Computed properties of PbCd2I6 (R3m)

The starting structure is that of CdI2 (R-3m), with 1/3 of the Cd replaced by Pb in one ordered arrangement.

PBE+D3(BJ): plane-wave DFT (VASP), gave the structure
MACE-MPA-0+D3(BJ): machine-learned potential, relaxed for itself
r2SCAN+D3(BJ): meta-GGA DFT (VASP), at the PBE+D3(BJ) geometry

Computing times, on virtual CPUs of a shared server
Method | k-points | One run
PBE+D3(BJ) (VASP) | 6×6×6 | 3.4 min on 2 CPUs
r2SCAN+D3(BJ) (VASP) | 6×6×6 | 33 min on 2 CPUs
MACE-MPA-0+D3(BJ) | n/a | under 1 s on 1 CPU
One run is the wall time to compute the 9-atom cell from scratch, at fixed geometry with those k-points, plus any analysis of its bands, orbitals and charges, which differs between methods.

Spin-orbit coupling is left out of the properties listed below, though the crystal holds I and Pb. The formation energy's elemental references include the I2 molecule. In PBE+D3(BJ), the valence edge lies off the points of symmetry and was only roughly located, which at times puts the hole mass 10% or more off.

data_PbCd2I6
_symmetry_space_group_name_H-M 'R3m'
_symmetry_Int_Tables_number 160
_cell_length_a 4.323
_cell_length_b 4.323
_cell_length_c 62.257
_cell_angle_alpha 90
_cell_angle_beta 90
_cell_angle_gamma 120
loop_
_atom_site_label
_atom_site_fract_x
_atom_site_fract_y
_atom_site_fract_z
Cd1 0 0 0.0017
Cd2 0 0 0.4429
I1 0 0 0.641
I2 0 0 0.3622
I3 0 0 0.8564
I4 0 0 0.1368
I5 0 0 0.749
I6 0 0 0.2545
Pb1 0 0 0.5555

Property | PBE+D3(BJ) | MACE-MPA-0+D3(BJ) | r2SCAN+D3(BJ)
Band gap (eV) | 1.87 | n/a | 2.24
Formation energy (eV/atom) | −0.877 | −0.916 | n/a
Volume per atom (Å³) | 37.32 | 37.09 | n/a
Bulk modulus (GPa) | n/a | 15 | n/a
Harmonic-mean electron mass (m_e) | 0.448 | n/a | 0.454
Harmonic-mean hole mass (m_e) | 1.15 | n/a | 1.25

In PBE+D3(BJ) the gap is indirect; the valence edge is mainly I p; the conduction edge is mainly Cd s and I p.

At 0 K, MACE-MPA-0+D3(BJ) finds no imaginary vibration in a supercell of 36 atoms.